Relaxed structures: GaNb4Se8

One point defect at a time was put into GaNb4Se8: Nb vacancy; Ga-on-Nb antisite; Ga interstitial. The perfect cell has 26 atoms. Its lattice was held, and the atoms relaxed.

GaNb4Se8 (F-43m), relaxed in PBE (VASP):
{"group": "F-43m", "cell": {"a": 10.531}, "sites": [["Ga", "4c", 0.25, 0.25, 0.25], ["Nb", "16e", 0.1474, 0.1474, 0.8526], ["Se", "16e", 0.1146, 0.1146, 0.1146], ["Se", "16e", 0.1154, 0.1154, 0.6154]]}

A neutral Nb vacancy in GaNb4Se8 (F-43m), 26-atom cell, relaxed in PBE (VASP):
25
Lattice="0 -5.2653 -5.2653 0 -5.2653 5.2653 -10.5306 0 0" pbc="T T T"
Nb -9.015 -3.746 -3.642
Ga -2.604 -2.655 -2.61
Nb -3.746 -6.736 -1.569
Nb -9.015 -1.623 -1.519
Se -6.433 -6.485 -1.194
Se -1.228 -6.479 -1.208
Se -9.28 -4.055 -1.211
Se -3.987 -4.056 -1.209
Se -1.215 -9.328 1.177
Se -6.583 -9.239 1.214
Se -9.29 -6.462 1.196
Se -4.043 -6.484 1.219
Se -6.433 -4.071 1.22
Se -1.228 -4.057 1.214
Se -4.078 -1.193 1.193
Se -9.28 -1.256 1.256
Nb -6.799 -6.783 1.518
Nb -3.746 -3.696 1.471
Nb -1.56 -1.554 1.554
Ga -7.799 -2.714 2.714
Nb -1.53 -3.695 3.695
Se -6.583 -6.479 3.973
Se -4.022 -4.015 4.015
Se -1.215 -6.442 4.062
Se -9.366 -4.085 4.085

A neutral Ga-on-Nb antisite in GaNb4Se8 (F-43m), 26-atom cell, relaxed in PBE (VASP):
26
Lattice="0 -5.2653 -5.2653 0 -5.2653 5.2653 -10.5306 0 0" pbc="T T T"
Se -6.477 -4.037 -3.94
Ga -2.644 -2.639 -2.626
Nb -3.731 -6.877 -1.515
Se -1.224 -6.458 -1.262
Se -9.246 -3.958 -1.307
Ga -6.63 -3.916 -1.35
Se -6.454 -6.572 -1.173
Se -6.477 -1.326 -1.229
Se -3.959 -4.122 -1.143
Se -9.313 -1.149 1.149
Se -1.221 -9.294 1.176
Se -4.088 -6.495 1.23
Se -9.414 -6.424 1.159
Se -1.224 -4.003 1.193
Se -4.012 -1.238 1.238
Se -6.454 -4.093 1.306
Nb -8.969 -8.891 1.449
Nb -6.91 -6.814 1.549
Nb -1.503 -1.508 1.508
Nb -3.731 -3.75 1.611
Ga -7.934 -2.585 2.585
Nb -8.969 -6.714 3.625
Nb -1.625 -3.695 3.695
Se -1.221 -6.441 4.029
Se -9.376 -3.997 3.997
Se -4.092 -4.107 4.107

A neutral Ga interstitial in GaNb4Se8 (F-43m), 26-atom cell, relaxed in PBE (VASP):
27
Lattice="0 -5.2653 -5.2653 0 -5.2653 5.2653 -10.5306 0 0" pbc="T T T"
Ga -3.918 -4.189 -4.189
Se -6.554 -4.07 -4.07
Se -9.344 -6.493 -3.993
Se -1.188 -4.042 -4.042
Nb -9.006 -3.754 -3.754
Nb -1.585 -6.881 -3.609
Ga -7.813 -7.881 -2.616
Ga -2.454 -2.519 -2.519
Nb -1.585 -8.874 -1.616
Nb -6.872 -3.639 -1.572
Nb -3.656 -6.767 -1.501
Nb -8.947 -1.461 -1.461
Se -9.374 -3.969 -1.253
Se -4.074 -4.027 -1.307
Se -9.344 -9.258 -1.228
Se -6.472 -6.425 -1.159
Se -6.471 -1.154 -1.154
Se -1.189 -6.405 -1.139
Se -1.17 -1.095 -1.095
Se -4.074 -6.573 1.239
Se -6.498 -4.101 1.164
Se -1.145 -4.089 1.176
Se -4.163 -1.464 1.246
Se -9.374 -6.518 1.296
Nb -3.634 -3.902 1.363
Nb -6.872 -6.837 1.626
Se -4.163 -4.019 3.801
